Relaxed structures: NbNi7

In NbNi7, every Nb atom was replaced by Zr or Hf. Each began in the structure of NbNi7, and the atoms and the lattice relaxed within its symmetry.

NbNi7 (P-6m2), relaxed in GAM (VASP):
{"group": "P-6m2", "cell": {"a": 5.114, "c": 4.134}, "sites": [["Nb", "1a", 0, 0, 0], ["Ni", "1d", "1/3", "2/3", 0.5], ["Ni", "3j", 0.0022, 0.5011, 0], ["Ni", "3k", 0.3432, 0.1716, 0.5]]}

NbNi7 (P-6m2), relaxed in HSE06 (our DFT code):
{"group": "P-6m2", "cell": {"a": 5.042, "c": 4.073}, "sites": [["Nb", "1a", 0, 0, 0], ["Ni", "1d", "1/3", "2/3", 0.5], ["Ni", "3j", 0.0041, 0.502, 0], ["Ni", "3k", 0.3424, 0.1712, 0.5]]}

ZrNi7 (P-6m2), spin-polarized, relaxed in PBEsol (our DFT code):
{"group": "P-6m2", "cell": {"a": 5.094, "c": 4.102}, "sites": [["Ni", "1d", "1/3", "2/3", 0.5], ["Ni", "3j", 0.0044, 0.5022, 0], ["Ni", "3k", 0.3543, 0.1771, 0.5], ["Zr", "1a", 0, 0, 0]]}

ZrNi7 (P-6m2), spin-polarized, relaxed in GAM (VASP):
{"group": "P-6m2", "cell": {"a": 5.197, "c": 4.187}, "sites": [["Ni", "1d", "1/3", "2/3", 0.5], ["Ni", "3j", 0.0016, 0.5008, 0], ["Ni", "3k", 0.3515, 0.1757, 0.5], ["Zr", "1a", 0, 0, 0]]}

HfNi7 (P-6m2), spin-polarized, relaxed in GAM (VASP):
{"group": "P-6m2", "cell": {"a": 5.179, "c": 4.175}, "sites": [["Hf", "1a", 0, 0, 0], ["Ni", "1d", "1/3", "2/3", 0.5], ["Ni", "3j", 0.0014, 0.5007, 0], ["Ni", "3k", 0.3499, 0.1749, 0.5]]}

HfNi7 (P-6m2), spin-polarized, relaxed in LDA (SIESTA) (doubtful):
{"group": "P-6m2", "cell": {"a": 5.01, "c": 4.039}, "sites": [["Hf", "1a", 0, 0, 0], ["Ni", "1d", "1/3", "2/3", 0.5], ["Ni", "3j", 0.0033, 0.5016, 0], ["Ni", "3k", 0.3516, 0.1758, 0.5]]}

ZrNi7 (P-6m2), held on the lattice of NbNi7, spin-polarized, relaxed in r2SCAN (our DFT code):
{"group": "P-6m2", "cell": {"a": 5.048, "c": 4.077}, "sites": [["Ni", "1d", "1/3", "2/3", 0.5], ["Ni", "3j", 0.0035, 0.5018, 0], ["Ni", "3k", 0.3548, 0.1774, 0.5], ["Zr", "1a", 0, 0, 0]]}

ZrNi7 (P-6m2), held on the lattice of NbNi7, spin-polarized, relaxed in PBEsol (our DFT code):
{"group": "P-6m2", "cell": {"a": 5.033, "c": 4.065}, "sites": [["Ni", "1d", "1/3", "2/3", 0.5], ["Ni", "3j", 0.0041, 0.502, 0], ["Ni", "3k", 0.3533, 0.1766, 0.5], ["Zr", "1a", 0, 0, 0]]}

ZrNi7 (P-6m2), held on the lattice of NbNi7, spin-polarized, relaxed in GAM (VASP):
{"group": "P-6m2", "cell": {"a": 5.114, "c": 4.134}, "sites": [["Ni", "1d", "1/3", "2/3", 0.5], ["Ni", "3j", 0.0018, 0.5009, 0], ["Ni", "3k", 0.351, 0.1755, 0.5], ["Zr", "1a", 0, 0, 0]]}

ZrNi7 (P-6m2), held on the lattice of NbNi7, spin-polarized, relaxed in HSE06 (our DFT code) (doubtful):
{"group": "P-6m2", "cell": {"a": 5.042, "c": 4.073}, "sites": [["Ni", "1d", "1/3", "2/3", 0.5], ["Ni", "3j", 0.5014, 0.0028, 0], ["Ni", "3k", 0.3528, 0.1764, 0.5], ["Zr", "1a", 0, 0, 0]]}
